Trigonal MgOsO3 from first principles

MgOsO3 was derived from LiOsO3 (R-3c) by replacing Li by Mg.

Method
Structure relaxed by PBE in the program VASP. Relaxed separately: the machine-learned potential MACE-MPA-0 and AM05 (Quantum ESPRESSO).

Computing times, on virtual CPUs of a shared server
Method | k-points | One run
PBE (VASP) | 7×7×7 | not given
AM05 (Quantum ESPRESSO) | 7×7×7 | 1.7 min on 4 CPUs
r2SCAN (GPAW) | 7×7×7 | not given
MACE-MPA-0 | n/a | under 1 s on 1 CPU
One run is the wall time to compute the 10-atom cell from scratch, at fixed geometry with those k-points, plus any analysis of its bands, orbitals and charges, which differs between methods.

A machine-learned potential finds that this structure, once disturbed, distorts and gains at least 42 meV per atom. The density of states is a broadened average over interpolated bands, and can be 20% or more from the value at the Fermi level itself.

Structure
data_MgOsO3
_symmetry_space_group_name_H-M 'R-3c'
_symmetry_Int_Tables_number 167
_cell_length_a 5.368
_cell_length_b 5.368
_cell_length_c 12.886
_cell_angle_alpha 90
_cell_angle_beta 90
_cell_angle_gamma 120
loop_
_atom_site_label
_atom_site_fract_x
_atom_site_fract_y
_atom_site_fract_z
Mg1 0 0 0.25
O1 0 0.3675 0.25
Os1 0 0 0

Properties
Formation energy (eV/atom): PBE gives −1.479, MACE-MPA-0 gives −1.602, AM05 gives −1.436
Volume per atom (Å³): PBE gives 10.72, MACE-MPA-0 gives 10.60, AM05 gives 10.30
Bulk modulus (GPa): PBE gives 200, MACE-MPA-0 gives 179
Density of states within 0.4 eV of E_F (states/eV per atom): PBE gives 0.58, AM05 gives 0.54
Shear modulus (GPa): PBE gives 62, MACE-MPA-0 gives 49
Debye temperature from elasticity (K): PBE gives 420, MACE-MPA-0 gives 374

It has no band gap in PBE, and the states at the Fermi level are mainly Os d and O p.

Stability
At 0 K, PBE finds it unstable, with imaginary vibration at the zone centre (down to 157i cm⁻¹).